Crystal record: KLaSn2O6 (Amm2)

This crystal was built from KLaTi2O6 (Amm2; itself made from BaTiO3 by substitution) by replacing Ti by Sn.

How was it computed?
VASP relaxed the cell in PBE, with PBE PAW potentials (O, K_sv, Sn_d, La), a 520 eV cutoff, Gaussian smearing of 0.02 eV. That geometry also served for r2SCAN (VASP). A copy was also relaxed with the machine-learned potential SevenNet-0+D3(BJ).

Computing times, on virtual CPUs of a shared server
Method | k-points | One run
PBE (VASP) | 4×7×7 | 3.8 min on 2 CPUs
r2SCAN (VASP) | 4×7×7 | 3.6 min on 6 CPUs
SevenNet-0+D3(BJ) | n/a | under 1 s on 1 CPU
One run is the wall time to compute the 10-atom cell from scratch, at fixed geometry with those k-points, plus any analysis of its bands, orbitals and charges, which differs between methods.

A machine-learned potential finds that this structure, once disturbed, distorts and gains at least 19 meV per atom. The relaxed crystal lies within 0.1 Å of the higher symmetry P4/mmm. In a test of crystals so near a higher symmetry, about one in twenty had stopped over 1 meV per atom short of its minimum.

Where are the atoms?
The crystal is orthorhombic (Amm2). Its primitive cell in extended XYZ format, in Å:
10
Lattice="8.2668 0 0 0 2.8975 2.8976 0 -2.8975 2.8976" pbc="T T T"
O 2.349 1.448 4.324
O 2.349 -1.448 4.324
O 0 0 2.875
O 5.917 1.448 4.324
O 5.917 -1.448 4.324
O 4.133 0 2.884
K 0 0 5.771
Sn 2.036 0 2.873
Sn 6.231 0 2.873
La 4.133 0 5.76

What does the calculation predict?
Method | Band gap (eV) | Formation energy (eV/atom) | Volume per atom (Å³) | Bulk modulus (GPa)
PBE | 1.14 | −2.112 | 13.88 | n/a
SevenNet-0+D3(BJ) | n/a | −2.261 | 13.58 | 142
r2SCAN | 1.82 | n/a | n/a | n/a

In PBE the gap is indirect; the valence edge is mainly O p; the conduction edge is mainly Sn s and O s.

What is known of its stability?
At 0 K, SevenNet-0+D3(BJ) finds it unstable, with imaginary vibration in a supercell of 40 atoms (down to 149i cm⁻¹).